Orthorhombic Fe4Ni3 from first principles

The starting structure is that of Fe (Im-3m), with 3/7 of the Fe replaced by Ni in one ordered arrangement.

The geometry is from PBEsol (VASP, 450 eV cutoff) under symmetry constraints. Values from the machine-learned potential SevenNet-l3i5 follow a separate relaxation.

Computing times, on virtual CPUs of a shared server
Method | k-points | One run
PBEsol (VASP) | 15×15×15 | 5.9 min on 16 CPUs
SevenNet-l3i5 | n/a | under 1 s on 1 CPU
One run is the wall time to compute the 7-atom cell from scratch, at fixed geometry with those k-points, plus any analysis of its bands, orbitals and charges, which differs between methods.

The density of states is a broadened average over interpolated bands, and can be 20% or more from the value at the Fermi level itself. The spins were started parallel, and another order may lie lower.

data_Fe4Ni3
_symmetry_space_group_name_H-M 'Immm'
_symmetry_Int_Tables_number 71
_cell_length_a 2.477
_cell_length_b 3.497
_cell_length_c 17.54
_cell_angle_alpha 90
_cell_angle_beta 90
_cell_angle_gamma 90
loop_
_atom_site_label
_atom_site_fract_x
_atom_site_fract_y
_atom_site_fract_z
Fe1 0 0 0.287
Fe2 0 0 0.4299
Ni1 0 0 0.1417
Ni2 0 0 0

At 0 K, SevenNet-l3i5 finds no imaginary vibration in a supercell of 56 atoms.

Property | PBEsol | SevenNet-l3i5
Formation energy (eV/atom) | −0.011 | −0.071
Spin moment per atom (μB) | 1.72 | n/a
Volume per atom (Å³) | 10.85 | 11.33
Bulk modulus (GPa) | n/a | 153
Density of states at E_F (states/eV per atom) | 0.73 | n/a

It has no band gap in PBEsol, and the states at the Fermi level are mainly Fe d and Ni d.